Relaxed structures: In2GaAs3

In In2GaAs3, every As atom was replaced by N, P or Sb. Each began in the structure of In2GaAs3, and the atoms and the lattice relaxed within its symmetry.

In2GaP3 (Imm2), held on the lattice of In2GaAs3, relaxed in PBEsol (VASP):
{"group": "Imm2", "cell": {"a": 4.201, "b": 12.613, "c": 5.955}, "sites": [["Ga", "2a", 0, 0, 0.2467], ["In", "4d", 0, 0.336, 0.2508], ["P", "2b", 0, 0.5, 0.9754], ["P", "4d", 0, 0.1592, 0.0131]]}
